Relaxed structures: Ti3InS6

One point defect at a time was put into Ti3InS6: Ti vacancy (site 1 of 2); In vacancy; Ti interstitial. The perfect cell has 40 atoms. Its lattice was held, and the atoms relaxed.

Ti3InS6 (R-3), relaxed in r2SCAN+D3(BJ) (doubtful: it relaxed to a cell whose proportions differ from the given one's by over 8%):
{"group": "R-3", "cell": {"a": 5.894, "c": 20.868}, "sites": [["In", "3a", 0, 0, 0], ["S", "18f", 0.0027, 0.6634, 0.7644], ["Ti", "3b", 0, 0, 0.5], ["Ti", "6c", 0, 0, 0.1719]]}

A neutral Ti vacancy (site 1 of 2) in Ti3InS6 (R-3), 40-atom cell, relaxed in r2SCAN:
{"group": "R-3", "cell": {"a": 11.863, "c": 22.897}, "sites": [["In", "3a", 0, 0, 0], ["In", "9e", 0, 0.5, 0], ["S", "18f", 0.0007, 0.3353, 0.1047], ["S", "18f", 0.0014, 0.8332, 0.7721], ["S", "18f", 0.0028, 0.166, 0.8943], ["S", "18f", 0.0042, 0.8285, 0.4372], ["Ti", "6c", 0, 0, 0.1707], ["Ti", "9d", 0, 0.5, 0.5], ["Ti", "18f", 0.0125, 0.5027, 0.1706]]}

A neutral Ti vacancy (site 1 of 2) in Ti3InS6 (R-3), 40-atom cell, relaxed in PBEsol:
{"group": "R-3", "cell": {"a": 11.633, "c": 21.85}, "sites": [["In", "3a", 0, 0, 0], ["In", "9e", 0, 0.5, 0], ["S", "18f", 0.0005, 0.6639, 0.8992], ["S", "18f", 0.0013, 0.1689, 0.2311], ["S", "18f", 0.0033, 0.1659, 0.899], ["S", "18f", 0.0078, 0.8333, 0.4337], ["Ti", "6c", 0, 0, 0.1703], ["Ti", "9d", 0, 0.5, 0.5], ["Ti", "18f", 0.01, 0.5012, 0.1721]]}

A neutral Ti vacancy (site 1 of 2) in Ti3InS6 (R-3), 40-atom cell, relaxed in r2SCAN+D3(BJ) (doubtful: it relaxed to a cell whose proportions differ from the given one's by over 8%):
{"group": "R-3", "cell": {"a": 11.787, "c": 20.868}, "sites": [["In", "3a", 0, 0, 0], ["In", "9e", 0, 0.5, 0], ["S", "18f", 0.0003, 0.3363, 0.0979], ["S", "18f", 0.0013, 0.1691, 0.2342], ["S", "18f", 0.0032, 0.1657, 0.9017], ["S", "18f", 0.01, 0.8351, 0.43], ["Ti", "6c", 0, 0, 0.1727], ["Ti", "9d", 0, 0.5, 0.5], ["Ti", "18f", 0.0113, 0.4991, 0.1742]]}

A neutral In vacancy in Ti3InS6 (R-3), 40-atom cell, relaxed in r2SCAN:
{"group": "R-3", "cell": {"a": 11.863, "c": 22.897}, "sites": [["In", "9e", 0, 0.5, 0], ["S", "18f", 0.0006, 0.6685, 0.2289], ["S", "18f", 0.0009, 0.1668, 0.2277], ["S", "18f", 0.0012, 0.1677, 0.8961], ["S", "18f", 0.0019, 0.8342, 0.4381], ["Ti", "3b", 0, 0, 0.5], ["Ti", "6c", 0, 0, 0.1648], ["Ti", "9d", 0, 0.5, 0.5], ["Ti", "18f", 0.0017, 0.501, 0.8303]]}

A neutral In vacancy in Ti3InS6 (R-3), 40-atom cell, relaxed in PBEsol:
{"group": "R-3", "cell": {"a": 11.633, "c": 21.85}, "sites": [["In", "9e", 0, 0.5, 0], ["S", "18f", 0.0013, 0.6697, 0.2327], ["S", "18f", 0.0018, 0.1675, 0.2313], ["S", "18f", 0.0019, 0.1679, 0.9002], ["S", "18f", 0.0035, 0.8348, 0.4344], ["Ti", "3b", 0, 0, 0.5], ["Ti", "6c", 0, 0, 0.1646], ["Ti", "9d", 0, 0.5, 0.5], ["Ti", "18f", 0.0018, 0.501, 0.8293]]}

A neutral In vacancy in Ti3InS6 (R-3), 40-atom cell, relaxed in r2SCAN+D3(BJ) (doubtful: it relaxed to a cell whose proportions differ from the given one's by over 8%):
{"group": "R-3", "cell": {"a": 11.787, "c": 20.868}, "sites": [["In", "9e", 0, 0.5, 0], ["S", "18f", 0.0016, 0.6709, 0.2356], ["S", "18f", 0.0024, 0.1673, 0.2333], ["S", "18f", 0.0025, 0.1687, 0.9042], ["S", "18f", 0.004, 0.8351, 0.4317], ["Ti", "3b", 0, 0, 0.5], ["Ti", "6c", 0, 0, 0.1628], ["Ti", "9d", 0, 0.5, 0.5], ["Ti", "18f", 0.0032, 0.5009, 0.8269]]}

A neutral Ti interstitial in Ti3InS6 (R-3), 40-atom cell, relaxed in r2SCAN:
41
Lattice="0 6.8492 7.6322 -5.9316 -3.4246 7.6322 5.9316 -3.4246 7.6322" pbc="T T T"
Ti -0.022 3.271 3.72
Ti -0.002 -0.026 3.832
S 2.026 -0.033 5.194
S -0.93 -1.821 5.281
S -0.917 1.759 5.259
Ti -1.972 0.008 6.21
In -0.031 6.746 7.65
In -3.035 1.864 8.13
S -1.921 -3.482 9.941
S -4.922 -1.79 9.938
S -1.932 -0.048 9.947
S 3.968 -3.464 10.022
S 1.025 -1.75 9.979
S 3.946 -0.043 9.977
S 1.016 1.689 9.975
S -1.98 3.418 9.982
S 1.012 5.118 9.976
Ti -2.91 -1.803 11.337
Ti 0.091 -3.466 11.43
Ti 2.992 -1.752 11.435
Ti 0.055 -0.025 11.398
Ti 2.971 1.689 11.447
Ti 0.024 3.439 11.374
Ti -2.957 1.619 11.496
Ti -2.953 5.127 11.454
S -0.976 -5.197 12.813
S -0.987 -1.742 12.795
S -3.93 -0.078 12.793
S -0.958 1.664 12.809
S 4.982 1.673 12.787
S -3.951 3.37 12.84
S 2.003 3.401 12.818
S 1.909 -3.461 12.91
S 1.985 -0.024 12.861
In -2.893 -1.746 15.25
In 0.188 3.206 15.363
S 1.001 -1.765 17.588
S -1.964 -0.043 17.603
S 1.03 1.66 17.616
Ti -0.011 -0.042 19.013
Ti -2.922 1.691 19.019

A neutral Ti interstitial in Ti3InS6 (R-3), 40-atom cell, relaxed in PBEsol:
41
Lattice="0 6.7163 7.2833 -5.8165 -3.3581 7.2833 5.8165 -3.3581 7.2833" pbc="T T T"
Ti -0.023 3.215 3.613
Ti -2.865 -1.703 3.745
Ti 0.02 -0.044 3.74
S 2.048 0.01 5.019
S -0.885 -1.806 5.21
S -0.903 1.697 5.192
Ti -1.913 -0.029 6.293
In -0.058 6.615 7.288
S -1.91 -0.043 9.128
S -1.84 -3.459 9.395
S -4.886 -1.784 9.423
S 1.044 -1.775 9.434
S 1.028 1.686 9.401
S 3.868 -0.067 9.483
S -1.944 3.398 9.472
S 0.994 5.046 9.478
S 3.91 -3.42 9.577
Ti -2.858 -1.738 10.693
Ti 0.004 -0.029 10.727
Ti 0.024 3.368 10.849
Ti 0.105 -3.411 10.949
Ti -2.901 1.623 10.872
Ti 2.918 1.645 10.938
Ti 2.935 -1.747 10.953
S -0.98 -1.671 12.199
S -3.803 -0.095 12.217
S -0.944 1.596 12.218
S -0.943 -5.097 12.343
S 1.875 -0.019 12.31
S 4.877 1.622 12.325
S 1.965 3.334 12.319
S -3.866 3.248 12.361
S 1.895 -3.398 12.496
In -2.807 -1.705 14.51
In 0.178 3.048 14.596
In 2.598 -1.13 14.731
S 0.938 -1.75 16.72
S -1.915 -0.056 16.743
S 1.061 1.6 16.794
Ti 0.013 -0.064 18.159
Ti -2.839 1.656 18.169

A neutral Ti interstitial in Ti3InS6 (R-3), 40-atom cell, relaxed in r2SCAN+D3(BJ) (doubtful: it relaxed to a cell whose proportions differ from the given one's by over 8%):
41
Lattice="0 6.8053 6.9561 -5.8936 -3.4026 6.9561 5.8936 -3.4026 6.9561" pbc="T T T"
Ti -0.05 3.217 3.447
Ti -2.897 -1.717 3.59
Ti 0.035 -0.049 3.594
S 2.082 0.003 4.845
S -0.895 -1.819 5.035
S -0.915 1.703 5.012
Ti -1.933 -0.024 6.123
S -1.938 -0.038 8.682
S -1.857 -3.506 8.906
S -4.942 -1.802 8.93
S 1.054 -1.797 8.941
S 1.037 1.709 8.92
S 3.917 -0.062 8.991
S -1.976 3.43 9.01
S 1.017 5.112 8.977
S 3.964 -3.474 9.089
Ti -2.891 -1.783 10.177
Ti -0.002 -0.029 10.233
Ti 0.022 3.451 10.329
Ti 2.984 -1.786 10.434
Ti 0.147 -3.451 10.483
Ti -2.964 1.666 10.464
Ti 2.956 1.693 10.463
S -0.986 -1.699 11.694
S -3.865 -0.113 11.72
S -0.951 1.624 11.718
S -0.953 -5.16 11.842
S 1.901 -0.01 11.79
S 4.935 1.633 11.819
S 1.993 3.39 11.817
S -3.931 3.312 11.89
S 1.936 -3.447 12.003
In -2.846 -1.731 13.847
In 0.167 3.072 13.915
In 5.816 3.302 13.905
In 2.613 -1.144 14.037
S 0.953 -1.779 15.94
S -1.941 -0.054 15.915
S 1.084 1.613 15.992
Ti -0.004 -0.057 17.315
Ti -2.859 1.68 17.342
